Relaxed structures: CaMn5S6

Films of CaMn5S6 with (100) faces were cut to different thicknesses. Each has the bulk's composition, and bare surfaces. Indices refer to the conventional cell of the ordered crystal (C2/m). On the cubic axes of the simpler crystal in which Ca and Mn aren't told apart, (100) is of the type {110}. The in-plane lattice was held at the bulk's, and all atoms relaxed.

CaMn5S6 (C2/m), spin-polarized, not the ground state, relaxed in PBE:
{"group": "C2/m", "cell": {"a": 12.265, "b": 3.708, "c": 10.578, "beta": 115.33}, "sites": [["Ca", "2c", 0, 0, 0.5], ["Mn", "2a", 0, 0, 0], ["Mn", "4i", 0.1618, 0.5, 0.327], ["Mn", "4i", 0.1702, 0.5, 0.8367], ["S", "4i", 0.0051, 0, 0.7629], ["S", "4i", 0.1659, 0.5, 0.0815], ["S", "4i", 0.1833, 0.5, 0.5938]]}

The (100) surface of CaMn5S6 (C2/m), 5.5 Å film, spin-polarized, not the ground state, relaxed in PBE:
12
Lattice="10.5776 0 0 0 3.7085 0 0 0 17.0652" pbc="T T F"
S 7.3 0 6.522
Mn 9.587 0 6.542
S 3.132 0 7.048
S 0.026 1.854 7.597
Mn 5.303 0 7.752
Mn 2.623 1.854 8.533
Ca 7.912 1.854 8.533
Mn 10.522 0 9.313
S 5.221 1.854 9.468
S 2.115 0 10.018
Mn 6.238 0 10.523
S 8.525 0 10.544

The (100) surface of CaMn5S6 (C2/m), 11.1 Å film, spin-polarized, not the ground state, relaxed in PBE:
24
Lattice="10.5776 0 0 0 3.7085 0 0 0 22.6066" pbc="T T F"
S 7.695 0 6.5
S 2.974 0 6.66
Mn 9.999 0 6.906
Mn 5.305 0 7.092
Mn 2.703 1.854 8.229
S 0.098 1.854 8.289
Ca 7.863 1.854 8.544
S 5.182 1.854 8.783
S 2.58 0 10.263
Mn 10.573 0 10.34
Mn 5.259 0 10.613
S 7.921 0 10.598
Mn 2.612 1.854 11.994
S 10.528 1.854 12.009
S 5.29 1.854 12.344
Mn 7.875 1.854 12.267
S 2.689 0 13.823
Ca 0.007 0 14.062
S 7.773 0 14.317
Mn 5.168 0 14.378
Mn 2.566 1.854 15.515
Mn 8.449 1.854 15.701
S 4.896 1.854 15.947
S 0.175 1.854 16.107

The (100) surface of CaMn5S6 (C2/m), 16.6 Å film, spin-polarized, not the ground state, relaxed in PBE:
36
Lattice="10.5776 0 0 0 3.7085 0 0 0 28.148" pbc="T T F"
S 7.704 0 6.509
S 2.938 0 6.696
Mn 10.011 0 6.917
Mn 5.291 0 7.07
S 0.087 1.854 8.32
Mn 2.683 1.854 8.268
Ca 7.859 1.854 8.554
S 5.177 1.854 8.751
S 2.573 0 10.321
Mn 0.005 0 10.367
Mn 5.23 0 10.537
S 7.935 0 10.614
S 10.575 1.854 12.049
Mn 2.609 1.854 12.114
S 5.235 1.854 12.264
Mn 7.871 1.854 12.313
S 2.714 0 13.981
Mn 5.247 0 14.074
Ca 10.536 0 14.074
S 7.78 0 14.167
Mn 2.623 1.854 15.835
S 5.259 1.854 15.884
Mn 7.885 1.854 16.034
S 10.497 1.854 16.099
S 2.559 0 17.534
Mn 5.264 0 17.611
S 7.921 0 17.827
Mn 10.489 0 17.781
S 5.317 1.854 19.397
Ca 2.634 1.854 19.594
S 10.407 1.854 19.828
Mn 7.811 1.854 19.88
Mn 5.202 0 21.078
Mn 0.483 0 21.231
S 7.556 0 21.452
S 2.79 0 21.639
